Crystal record: CrNb2CN2 (Immm)

The starting structure is that of NbN (Fm-3m), with 1/3 of the N replaced by C and 1/3 of the Nb replaced by Cr in one ordered arrangement.

Quantum ESPRESSO relaxed the cell in PBEsol, with GBRV 1.5 ultrasoft PBEsol pseudopotentials, cutoffs of 40 Ry for the orbitals and 320 Ry for the density, and Gaussian smearing of 0.1 eV. A copy was also relaxed with the machine-learned potential SevenNet-l3i5.

Computing times, on virtual CPUs of a shared server
Method | k-points | One run
PBEsol (Quantum ESPRESSO) | 12×12×12 | 2.1 min on 8 CPUs
SevenNet-l3i5 | n/a | under 1 s on 1 CPU
One run is the wall time to compute the 6-atom cell from scratch, at fixed geometry with those k-points, plus any analysis of its bands, orbitals and charges, which differs between methods.

The density of states is a broadened average over interpolated bands, and can be 20% or more from the value at the Fermi level itself. The formation energy's elemental references include diamond-cubic C. Bulk CrNb2CN2 was computed with parallel spins. At its relaxed geometry under PBEsol, one antiparallel start ends about 60 meV per magnetic atom higher, and no other order was tried.

Property | PBEsol | SevenNet-l3i5
Formation energy (eV/atom) | −0.782 | −0.549
Spin moment per atom (μB) | 0.33 | n/a
Volume per atom (Å³) | 10.05 | 10.39
Bulk modulus (GPa) | n/a | 204
Density of states at E_F (states/eV per atom) | 0.49 | n/a

It has no band gap in PBEsol, and the states at the Fermi level are mainly Nb d and Cr d.

At 0 K, SevenNet-l3i5 finds it unstable, with imaginary vibration in a supercell of 48 atoms (down to 79i cm⁻¹).

The crystal is orthorhombic (Immm). Its primitive cell in JSON:
{"lattice_angstrom": [[-3.0641, 0.0, 0.0], [0.0, 4.2821, 0.0], [1.532, -2.141, -4.5973]], "species": ["C", "N", "N", "Cr", "Nb", "Nb"], "fractional": [[0.5, 0.5, 0.0], [0.1563, 0.1563, 0.3127], [0.8437, 0.8437, 0.6873], [0.5, 0.0, 0.0], [0.1608, 0.6608, 0.3216], [0.8392, 0.3392, 0.6784]]}